LaScS3 (Cmcm)

This crystal was built from LaYbS3 (Cmcm) by replacing Yb by Sc.

VASP relaxed the cell in PBEsol, with PBE PAW potentials (S, Sc_sv, La), a 500 eV cutoff, Gaussian smearing of 0.1 eV. That geometry also served for the hybrid HSE06 (our DFT code) and v2-sregTM (VASP). A copy was also relaxed with r2SCAN (our DFT code).

Computing times, on virtual CPUs of a shared AMD EPYC server
Method | k-points | One run
PBEsol (VASP) | 9×9×4 | not given
r2SCAN (our DFT code) | 9×9×4 | 74 s on 1 CPU
v2-sregTM (VASP) | 9×9×4 | not given
HISS (our DFT code) | 5×5×2 | 3.2 min on 2 CPUs
HSE06 (our DFT code) | 5×5×2 | 2.9 min on 2 CPUs
One run is the wall time to compute the 10-atom cell from scratch, at fixed geometry with those k-points, plus any analysis of its bands, orbitals and charges, which differs between methods.

The formation energy's elemental references include the S8 molecule. v2-sregTM is a simplified and regularised form of Tao and Mo's meta-GGA. v2-sregTM typically makes a semiconductor's gap 0.9 eV too narrow.

Property | Method and value
Band gap (eV) | PBEsol gives 0.26, HSE06 gives 1.15, r2SCAN gives 0.79, v2-sregTM gives 0.51
Formation energy (eV/atom) | PBEsol gives −2.131, r2SCAN gives −2.414
Volume per atom (Å³) | PBEsol gives 21.42, r2SCAN gives 22.30
Bulk modulus (GPa) | r2SCAN gives 83
Harmonic-mean electron mass (m_e) | r2SCAN gives 0.564, v2-sregTM gives 0.551
Harmonic-mean hole mass (m_e) | r2SCAN gives 0.52, v2-sregTM gives 0.52
Shear modulus (GPa) | r2SCAN gives 44
Debye temperature from elasticity (K) | r2SCAN gives 383
Highest TO phonon at Γ (cm⁻¹) | r2SCAN gives 357

The hybrid HISS in our DFT code disagrees on the band gap, giving 1.54 eV. The machine-learned potential SevenNet-0 has no result, as it relaxes the parent to another structure.

At 0 K, PBEsol in our DFT code finds no imaginary vibration at the zone centre.

The crystal is orthorhombic, Cmcm (No. 63), with a = 3.821 Å, b = 12.088 Å, c = 9.273 Å. Its sites are S 4c (0, 0.0737, 1/4), 8f (0, 0.3612, 0.057); La 4c (0, 0.7457, 1/4); Sc 4a (0, 0, 0). La has 8 S at 2.82 to 3.13 Å; Sc has 6 S at 2.48 to 2.60 Å.